Relaxed structures: YSc5AlN7

In YSc5AlN7, one N atom in 14 (site 2 of 7) was replaced by C, O or P. All runs used one cell of 28 atoms, in which the atoms and the lattice relaxed.

YSc5AlN7 (Cm), relaxed in r2SCAN:
{"group": "Cm", "cell": {"a": 13.934, "b": 3.186, "c": 7.821, "beta": 112.28}, "sites": [["Al", "2a", 0.1511, 0, 0.429], ["N", "2a", 0.0036, 0, 0.5136], ["N", "2a", 0.0791, 0.5, 0.2237], ["N", "2a", 0.1427, 0, 0.9305], ["N", "2a", 0.2092, 0.5, 0.6264], ["N", "2a", 0.2789, 0, 0.3635], ["N", "2a", 0.3525, 0.5, 0.0566], ["N", "2a", 0.428, 0, 0.7881], ["Sc", "2a", 0.0012, 0, 0.9976], ["Sc", "2a", 0.0729, 0.5, 0.7137], ["Sc", "2a", 0.2114, 0.5, 0.1435], ["Sc", "2a", 0.2832, 0, 0.8508], ["Sc", "2a", 0.355, 0.5, 0.5745], ["Y", "2a", 0.4313, 0, 0.2886]]}

YSc5AlN7 (Cm), relaxed in r2SCAN+D3(BJ):
{"group": "Cm", "cell": {"a": 13.869, "b": 3.175, "c": 7.789, "beta": 112.23}, "sites": [["Al", "2a", 0.1501, 0, 0.4294], ["N", "2a", 0.0046, 0, 0.5131], ["N", "2a", 0.0789, 0.5, 0.2236], ["N", "2a", 0.1427, 0, 0.9306], ["N", "2a", 0.2092, 0.5, 0.6266], ["N", "2a", 0.2789, 0, 0.3635], ["N", "2a", 0.3524, 0.5, 0.0564], ["N", "2a", 0.4281, 0, 0.7877], ["Sc", "2a", 0.0012, 0, 0.998], ["Sc", "2a", 0.073, 0.5, 0.7141], ["Sc", "2a", 0.2114, 0.5, 0.1437], ["Sc", "2a", 0.283, 0, 0.8504], ["Sc", "2a", 0.3549, 0.5, 0.5744], ["Y", "2a", 0.431, 0, 0.2884]]}

C substituting for N (site 2 of 7) in YSc5AlN7 (Cm), 1 in 14, spin-polarized, relaxed in r2SCAN:
28
Lattice="0.001 -6.3905 0.0003 7.0557 -1.5987 -0.0794 4.0017 1.5967 7.1789" pbc="T T T"
Sc 7.028 -4.787 -0.079
Sc 7.046 -1.608 -0.063
N 4.858 -4.787 0.44
N 4.852 -1.606 0.44
Sc 2.611 -4.775 1.059
Sc 2.611 -1.617 1.055
N 7.45 -6.393 1.419
N 7.45 -3.195 1.425
Sc 5.219 -6.393 1.969
Sc 5.177 -3.196 2.004
N 2.961 -3.197 2.688
C 3.018 -0.004 2.734
Sc 7.771 -4.791 2.98
Sc 7.779 -1.602 3.012
N 5.639 -4.786 3.413
N 5.649 -1.608 3.419
Al 3.058 -4.707 4.116
Al 3.057 -1.677 4.117
N 8.192 -6.372 4.534
N 8.191 -3.216 4.534
Y 5.813 0.001 5.045
Y 5.844 -3.198 5.066
N 3.545 -3.193 5.521
N 3.556 -0.002 5.587
Sc 8.472 -4.799 6.111
Sc 8.498 -1.594 6.103
N 6.269 -1.598 6.739
N 6.257 -4.795 6.752

C substituting for N (site 2 of 7) in YSc5AlN7 (Cm), 1 in 14, spin-polarized, relaxed in PBEsol (doubtful):
28
Lattice="-0.0056 -6.3538 -0.0013 6.9598 -1.5822 -0.044 3.9863 1.5935 7.1806" pbc="T T T"
Sc 6.942 -1.595 -0.034
N 4.775 -4.76 0.47
N 4.778 -1.585 0.466
Sc 2.572 -4.756 1.061
Sc 2.575 -1.59 1.068
N 7.332 -6.351 1.478
N 7.335 -3.173 1.476
Sc 5.137 -6.342 1.996
Sc 5.107 -3.171 2.019
N 2.936 -3.172 2.673
C 2.964 0.006 2.696
Sc 7.69 -4.758 3.015
Sc 7.692 -1.589 3.029
N 5.538 -4.746 3.447
N 5.537 -1.588 3.445
Al 3.107 -4.719 4.09
Al 3.101 -1.629 4.102
N 8.108 -6.337 4.562
N 8.111 -3.181 4.562
Y 5.798 -3.172 5.087
Y 5.775 0.01 5.072
N 3.533 -3.172 5.541
N 3.552 -0.005 5.648
Sc 8.397 -4.762 6.126
Sc 8.414 -1.574 6.125
N 6.198 -4.758 6.743
N 6.209 -1.583 6.751
Sc 10.916 -3.153 7.135

C substituting for N (site 2 of 7) in YSc5AlN7 (Cm), 1 in 14, spin-polarized, relaxed in r2SCAN+D3(BJ):
28
Lattice="0.0004 -6.3698 -0.0005 7.0201 -1.5928 -0.0763 3.9847 1.5928 7.1528" pbc="T T T"
Sc 7.009 -1.599 -0.062
N 4.832 -4.77 0.439
N 4.828 -1.6 0.44
Sc 2.6 -4.759 1.058
Sc 2.598 -1.611 1.054
N 7.411 -6.37 1.418
N 7.41 -3.184 1.423
Sc 5.191 -6.371 1.962
Sc 5.149 -3.185 1.996
N 2.949 -3.186 2.679
C 3.001 -0.003 2.718
Sc 7.735 -4.775 2.973
Sc 7.74 -1.596 3.003
N 5.599 -4.77 3.406
N 5.608 -1.601 3.411
Al 3.057 -4.698 4.101
Al 3.056 -1.671 4.099
N 8.153 -6.35 4.518
N 8.154 -3.204 4.518
Y 5.788 0.002 5.03
Y 5.818 -3.187 5.05
N 3.532 -3.181 5.509
N 3.539 0.002 5.553
Sc 8.432 -4.782 6.089
Sc 8.453 -1.587 6.081
N 6.23 -4.779 6.73
N 6.241 -1.591 6.716
Sc 10.977 -3.179 7.075

O substituting for N (site 2 of 7) in YSc5AlN7 (Cm), 1 in 14, relaxed in r2SCAN:
28
Lattice="0.0008 -6.3923 0.0026 6.9066 -1.599 0.0121 4.0102 1.5946 7.2638" pbc="T T T"
Sc 6.884 -4.79 0.044
Sc 6.891 -1.606 0.046
N 4.727 -4.803 0.522
N 4.726 -1.593 0.516
Sc 2.56 -4.774 1.052
Sc 2.559 -1.621 1.052
N 7.269 -6.399 1.573
N 7.28 -3.194 1.566
Sc 5.076 -6.393 2.073
Sc 5.058 -3.198 2.08
O 2.9 -0.004 2.591
N 2.929 -3.191 2.72
Sc 7.699 -4.796 3.103
Sc 7.678 -1.599 3.097
N 5.308 -4.799 3.572
N 5.359 -1.598 3.56
Al 3.253 -4.665 4.233
Al 3.239 -1.715 4.251
N 8.16 -6.402 4.611
N 8.153 -3.191 4.611
Y 5.839 -3.2 5.177
Y 5.801 -0.003 5.163
N 3.572 -3.196 5.626
N 3.57 -0.021 5.622
Sc 8.43 -1.598 6.211
Sc 8.399 -4.804 6.257
N 6.213 -4.796 6.858
N 6.21 -1.604 6.859

O substituting for N (site 2 of 7) in YSc5AlN7 (Cm), 1 in 14, relaxed in PBEsol (doubtful: it relaxed to a cell whose proportions differ from the given one's by over 8%):
28
Lattice="0.001 -6.3442 0.0012 6.8714 -1.5871 0.0047 3.9825 1.5841 7.2069" pbc="T T T"
Sc 6.85 -4.755 0.026
Sc 6.858 -1.592 0.031
N 4.703 -4.766 0.511
N 4.7 -1.581 0.507
Sc 2.544 -4.735 1.051
Sc 2.543 -1.61 1.05
N 7.232 -6.35 1.549
N 7.242 -3.169 1.544
Sc 5.058 -6.344 2.043
Sc 5.036 -3.174 2.049
O 2.893 -0.004 2.606
N 2.912 -3.167 2.685
Sc 7.645 -4.759 3.073
Sc 7.62 -1.588 3.07
N 5.302 -4.764 3.53
N 5.345 -1.584 3.521
Al 3.231 -4.662 4.193
Al 3.219 -1.68 4.199
N 8.099 -6.354 4.574
N 8.093 -3.166 4.572
Y 5.799 -3.176 5.133
Y 5.774 -0.001 5.122
N 3.55 -3.17 5.59
N 3.545 -0.01 5.572
Sc 8.347 -4.765 6.198
Sc 8.37 -1.585 6.162
N 6.174 -4.758 6.807
N 6.172 -1.59 6.806

O substituting for N (site 2 of 7) in YSc5AlN7 (Cm), 1 in 14, relaxed in r2SCAN+D3(BJ):
28
Lattice="0.0008 -6.3624 0.0015 6.8831 -1.5915 0.0094 3.9942 1.5884 7.2297" pbc="T T T"
Sc 6.861 -4.768 0.035
Sc 6.868 -1.597 0.039
N 4.711 -4.78 0.516
N 4.709 -1.586 0.511
Sc 2.551 -4.75 1.052
Sc 2.55 -1.614 1.051
N 7.244 -6.368 1.561
N 7.254 -3.178 1.555
Sc 5.061 -6.362 2.059
Sc 5.042 -3.183 2.065
O 2.895 -0.004 2.6
N 2.919 -3.176 2.705
Sc 7.667 -4.773 3.086
Sc 7.644 -1.592 3.082
N 5.341 -1.589 3.54
N 5.296 -4.777 3.55
Al 3.241 -4.659 4.211
Al 3.227 -1.699 4.219
N 8.126 -6.371 4.588
N 8.121 -3.175 4.587
Y 5.784 -0.001 5.139
Y 5.816 -3.184 5.151
N 3.559 -3.179 5.599
N 3.555 -0.012 5.587
Sc 8.368 -4.78 6.222
Sc 8.396 -1.589 6.18
N 6.19 -4.772 6.828
N 6.187 -1.595 6.828

P substituting for N (site 2 of 7) in YSc5AlN7 (Cm), 1 in 14, relaxed in r2SCAN:
28
Lattice="0.0028 -6.4654 0.0066 7.1913 -1.6194 -0.1169 4.0385 1.6072 7.2529" pbc="T T T"
Sc 0.006 -0.055 0.004
N 4.947 -4.854 0.426
N 4.938 -1.617 0.419
Sc 2.616 -4.796 0.98
Sc 2.619 -1.669 0.97
N 7.615 -6.473 1.401
N 7.616 -3.236 1.407
Sc 5.479 -6.463 1.853
Sc 5.275 -3.242 2.007
N 2.974 -3.233 2.727
P 3.212 -0.003 2.892
Sc 7.883 -4.84 2.955
Sc 7.859 -1.632 3.001
N 5.84 -4.809 3.393
N 5.837 -1.67 3.411
Al 2.975 -4.575 4.236
Al 2.99 -1.891 4.245
N 8.299 -6.436 4.587
N 8.317 -3.279 4.593
Y 5.797 -0.003 4.991
Y 5.947 -3.243 5.065
N 3.569 -3.242 5.557
N 3.609 -0.013 5.882
Sc 8.657 -1.616 6.137
Sc 8.52 -4.877 6.182
N 6.332 -4.862 6.778
N 6.327 -1.627 6.774
Sc 11.203 -3.2 7.121

P substituting for N (site 2 of 7) in YSc5AlN7 (Cm), 1 in 14, relaxed in PBEsol (doubtful: it relaxed to a cell whose proportions differ from the given one's by over 8%):
28
Lattice="0.0021 -6.4274 0.0061 7.1198 -1.6091 -0.1151 3.9997 1.5986 7.2042" pbc="T T T"
N 4.897 -4.824 0.422
N 4.887 -1.607 0.414
Sc 2.594 -4.766 0.977
Sc 2.594 -1.66 0.968
N 7.541 -6.435 1.397
N 7.535 -3.215 1.399
Sc 5.427 -6.422 1.831
Sc 5.221 -3.222 1.985
N 2.953 -3.214 2.7
Sc 7.814 -4.811 2.942
P 3.18 -0.004 2.857
Sc 7.776 -1.622 2.977
N 5.765 -4.781 3.372
N 5.758 -1.66 3.392
Al 2.974 -4.566 4.225
Al 2.99 -1.864 4.232
N 8.205 -6.399 4.558
N 8.226 -3.257 4.564
Y 5.887 -3.225 5.031
Y 5.751 -0.001 4.958
N 3.541 -3.223 5.551
N 3.566 -0.012 5.816
Sc 8.435 -4.846 6.138
Sc 8.551 -1.605 6.096
N 6.266 -4.833 6.734
N 6.266 -1.615 6.726
Sc 11.096 -3.181 7.07
Sc 4.006 1.55 7.202

P substituting for N (site 2 of 7) in YSc5AlN7 (Cm), 1 in 14, relaxed in r2SCAN+D3(BJ):
28
Lattice="0.0025 -6.4394 0.0061 7.1528 -1.6126 -0.1147 4.0189 1.6014 7.2247" pbc="T T T"
Sc 0.004 -0.051 0.001
N 4.918 -4.834 0.424
N 4.91 -1.611 0.418
Sc 2.606 -4.777 0.979
Sc 2.608 -1.661 0.969
N 7.575 -6.446 1.396
N 7.573 -3.223 1.402
Sc 5.449 -6.436 1.848
Sc 5.243 -3.228 1.999
N 2.965 -3.22 2.717
Sc 7.846 -4.82 2.947
P 3.191 -0.003 2.874
Sc 7.816 -1.625 2.989
N 5.803 -4.791 3.382
N 5.796 -1.662 3.4
Al 2.971 -4.564 4.225
Al 2.987 -1.875 4.233
N 8.254 -6.41 4.57
N 8.274 -3.264 4.575
Y 5.915 -3.23 5.047
Y 5.772 -0.002 4.974
N 3.553 -3.229 5.544
N 3.588 -0.013 5.844
Sc 8.603 -1.609 6.113
Sc 8.477 -4.856 6.158
N 6.297 -1.619 6.746
N 6.299 -4.842 6.753
Sc 11.146 -3.187 7.094
